Relaxed structures: BaCa2LaNi

In BaCa2LaNi, every Ni atom was replaced by Cu, Ir or Au. Each began in the structure of BaCa2LaNi, and the atoms and the lattice relaxed within its symmetry.

BaCa2LaNi (P4/mmm), relaxed in optB88-vdW (SIESTA):
{"group": "P4/mmm", "cell": {"a": 5.736, "c": 5.35}, "sites": [["Ba", "1a", 0, 0, 0], ["Ca", "2e", 0, 0.5, 0.5], ["La", "1c", 0.5, 0.5, 0], ["Ni", "1d", 0.5, 0.5, 0.5]]}

BaCa2LaCu (P4/mmm), relaxed in r2SCAN+rVV10 (our DFT code):
{"group": "P4/mmm", "cell": {"a": 5.901, "c": 5.586}, "sites": [["Ba", "1a", 0, 0, 0], ["Ca", "2e", 0, 0.5, 0.5], ["Cu", "1d", 0.5, 0.5, 0.5], ["La", "1c", 0.5, 0.5, 0]]}

BaCa2LaCu (P4/mmm), relaxed in optB88-vdW (SIESTA):
{"group": "P4/mmm", "cell": {"a": 5.748, "c": 5.654}, "sites": [["Ba", "1a", 0, 0, 0], ["Ca", "2e", 0, 0.5, 0.5], ["Cu", "1d", 0.5, 0.5, 0.5], ["La", "1c", 0.5, 0.5, 0]]}

BaCa2LaIr (P4/mmm), relaxed in PBEsol (our DFT code):
{"group": "P4/mmm", "cell": {"a": 5.742, "c": 5.477}, "sites": [["Ba", "1a", 0, 0, 0], ["Ca", "2e", 0, 0.5, 0.5], ["Ir", "1d", 0.5, 0.5, 0.5], ["La", "1c", 0.5, 0.5, 0]]}

BaCa2LaIr (P4/mmm), relaxed in r2SCAN+rVV10 (our DFT code):
{"group": "P4/mmm", "cell": {"a": 5.797, "c": 5.514}, "sites": [["Ba", "1a", 0, 0, 0], ["Ca", "2e", 0, 0.5, 0.5], ["Ir", "1d", 0.5, 0.5, 0.5], ["La", "1c", 0.5, 0.5, 0]]}

BaCa2LaIr (P4/mmm), relaxed in optB88-vdW (SIESTA):
{"group": "P4/mmm", "cell": {"a": 5.714, "c": 5.556}, "sites": [["Ba", "1a", 0, 0, 0], ["Ca", "2e", 0, 0.5, 0.5], ["Ir", "1d", 0.5, 0.5, 0.5], ["La", "1c", 0.5, 0.5, 0]]}

BaCa2LaAu (P4/mmm), relaxed in PBEsol (our DFT code):
{"group": "P4/mmm", "cell": {"a": 5.864, "c": 5.767}, "sites": [["Au", "1d", 0.5, 0.5, 0.5], ["Ba", "1a", 0, 0, 0], ["Ca", "2e", 0, 0.5, 0.5], ["La", "1c", 0.5, 0.5, 0]]}

BaCa2LaAu (P4/mmm), relaxed in r2SCAN+rVV10 (our DFT code):
{"group": "P4/mmm", "cell": {"a": 5.927, "c": 5.816}, "sites": [["Au", "1d", 0.5, 0.5, 0.5], ["Ba", "1a", 0, 0, 0], ["Ca", "2e", 0, 0.5, 0.5], ["La", "1c", 0.5, 0.5, 0]]}

BaCa2LaAu (P4/mmm), relaxed in optB88-vdW (SIESTA):
{"group": "P4/mmm", "cell": {"a": 5.805, "c": 5.866}, "sites": [["Au", "1d", 0.5, 0.5, 0.5], ["Ba", "1a", 0, 0, 0], ["Ca", "2e", 0, 0.5, 0.5], ["La", "1c", 0.5, 0.5, 0]]}

BaCa2LaIr (P4/mmm), held on the lattice of BaCa2LaNi, relaxed in r2SCAN (our DFT code):
{"group": "P4/mmm", "cell": {"a": 5.913, "c": 5.331}, "sites": [["Ba", "1a", 0, 0, 0], ["Ca", "2e", 0, 0.5, 0.5], ["Ir", "1d", 0.5, 0.5, 0.5], ["La", "1c", 0.5, 0.5, 0]]}

BaCa2LaIr (P4/mmm), held on the lattice of BaCa2LaNi, relaxed in PBEsol (our DFT code):
{"group": "P4/mmm", "cell": {"a": 5.778, "c": 5.291}, "sites": [["Ba", "1a", 0, 0, 0], ["Ca", "2e", 0, 0.5, 0.5], ["Ir", "1d", 0.5, 0.5, 0.5], ["La", "1c", 0.5, 0.5, 0]]}

BaCa2LaIr (P4/mmm), held on the lattice of BaCa2LaNi, relaxed in r2SCAN+rVV10 (our DFT code):
{"group": "P4/mmm", "cell": {"a": 5.872, "c": 5.311}, "sites": [["Ba", "1a", 0, 0, 0], ["Ca", "2e", 0, 0.5, 0.5], ["Ir", "1d", 0.5, 0.5, 0.5], ["La", "1c", 0.5, 0.5, 0]]}

BaCa2LaIr (P4/mmm), held on the lattice of BaCa2LaNi, relaxed in optB88-vdW (SIESTA):
{"group": "P4/mmm", "cell": {"a": 5.736, "c": 5.35}, "sites": [["Ba", "1a", 0, 0, 0], ["Ca", "2e", 0, 0.5, 0.5], ["Ir", "1d", 0.5, 0.5, 0.5], ["La", "1c", 0.5, 0.5, 0]]}
